Trigonal Ge3Sn2Se4Te from first principles

This crystal was built from Pb3Sn2Se4Te (R3m; itself made from PbSe by substitution) by replacing Pb by Ge.

Method
The DFT code relaxed the cell in r2SCAN, with the DFT code's soft PAW datasets, plane waves to 500 eV, Gaussian smearing of 0.1 eV. That geometry also served for the hybrid HSE06. A copy was also relaxed with PBEsol.

Computing times, on virtual CPUs of a shared AMD EPYC server
Method | k-points | One run
r2SCAN | 10×10×10 | 4.4 min on 2 CPUs
PBEsol | 10×10×10 | 3 min on 2 CPUs
HSE06 | 5×5×5 | 51 s on 6 CPUs
One run is the wall time to compute the 10-atom cell from scratch, at fixed geometry with those k-points, plus any analysis of its bands, orbitals and charges, which differs between methods.

Spin-orbit coupling is left out of the properties listed below, though the crystal holds Te.

Structure
The crystal is trigonal (R3m). Its primitive cell in JSON:
{"lattice_angstrom": [[0.0, -3.5408, -2.0443], [0.0, 3.5408, -2.0443], [18.1871, 1.1803, 2.0443]], "species": ["Se", "Se", "Se", "Se", "Sn", "Sn", "Te", "Ge", "Ge", "Ge"], "fractional": [[0.6148, 0.3074, 0.9221], [0.807, 0.9035, 0.7105], [0.9981, 0.499, 0.4971], [0.208, 0.104, 0.3121], [0.1959, 0.5979, 0.7938], [0.3869, 0.1934, 0.5803], [0.409, 0.7045, 0.1135], [0.9946, 0.9973, 0.9919], [0.588, 0.794, 0.3819], [0.7978, 0.3989, 0.1967]]}

Properties
Band gap (eV): r2SCAN gives 0.39, HSE06 gives 0.51
Formation energy (eV/atom): r2SCAN gives −0.224, PBEsol gives −0.285
Volume per atom (Å³): r2SCAN gives 26.33, PBEsol gives 24.40
Harmonic-mean electron mass (m_e): r2SCAN gives 0.281

In r2SCAN the gap is indirect; the valence edge is mainly Se p and Sn s; the conduction edge is mainly Sn p and Ge p.

Stability
At 0 K, the machine-learned potential PET-OMAD-S finds no imaginary vibration in a supercell of 40 atoms.